Relaxed structures: ZrO2

One point defect at a time was put into ZrO2: O vacancy; Zr vacancy; O interstitial. The perfect cell has 24 atoms. Its lattice was held, and the atoms relaxed.

A neutral O vacancy in ZrO2 (P42/mnm), 24-atom cell, relaxed in PBEsol:
{"group": "Imm2", "cell": {"a": 6.861, "b": 12.961, "c": 6.861}, "sites": [["O", "2a", 0, 0, 0.1931], ["O", "2a", 0, 0, 0.8036], ["O", "2b", 0, 0.5, 0.1866], ["O", "4d", 0, 0.2485, 0.1953], ["O", "4d", 0, 0.2491, 0.8058], ["O", "8e", 0.1936, 0.3765, 0.5015], ["O", "8e", 0.1957, 0.126, 0.5008], ["Zr", "2a", 0, 0, 0.4957], ["Zr", "2b", 0, 0.5, 0.5021], ["Zr", "4d", 0, 0.1244, 0.9987], ["Zr", "4d", 0, 0.25, 0.5011], ["Zr", "4d", 0, 0.3735, 0.0013]]}

A neutral Zr vacancy in ZrO2 (P42/mnm), 24-atom cell, spin-polarized, relaxed in PBEsol:
23
Lattice="-4.8513 4.8513 0 -4.8513 -4.8513 0 4.8513 0 6.4805" pbc="T T T"
Zr -9.482 0.03 0.041
O -6.491 -1.584 0.216
O -4.446 -0.63 1.638
O -0.783 0.909 1.648
O -5.666 1.027 1.616
Zr -2.588 2.036 1.645
O -4.03 3.701 1.624
O -1.805 3.314 3.122
Zr 0.35 -0.009 3.226
O -3.519 1.32 3.299
Zr -5.485 0.102 3.433
O -2.739 -3.815 3.491
O -1.403 -0.841 4.079
O -0.719 1.286 4.552
O -4.093 -1.038 4.687
Zr -2.467 -2.404 4.924
Zr -2.635 2.384 4.863
O -0.648 -3.523 5.114
O 0.88 -0.955 5.074
O -1.216 3.604 5.772
O -2.768 0.905 6.241
Zr -0.579 0.088 6.279
O 1.343 1.427 6.4

A neutral O interstitial in ZrO2 (P42/mnm), 24-atom cell, relaxed in PBEsol:
25
Lattice="-4.8513 4.8513 0 -4.8513 -4.8513 0 4.8513 0 6.4805" pbc="T T T"
O -3.414 1.451 0.106
O -5.9 0.771 1.486
O -3.716 4.013 1.504
Zr -2.426 -2.404 1.562
O -3.939 -0.974 1.601
O -0.891 0.918 1.594
Zr -2.33 2.463 1.621
O -0.745 -2 2.828
O -3.301 -3.415 3.175
Zr 0.085 -0.033 3.172
Zr -4.888 0.126 3.174
O -3.294 1.472 3.209
O -1.425 3.377 3.225
O -1.803 -1.171 3.433
O -0.987 -3.929 4.843
O -3.946 -0.964 4.805
O 1.028 -0.931 4.806
O -0.8 1.001 4.827
Zr -2.318 2.427 4.831
Zr -2.627 -2.582 4.937
O -1.461 -1.603 6.364
Zr -0.019 -0.115 6.43
Zr -4.798 0.015 6.426
O -3.342 1.533 6.417
O -1.441 3.381 6.474
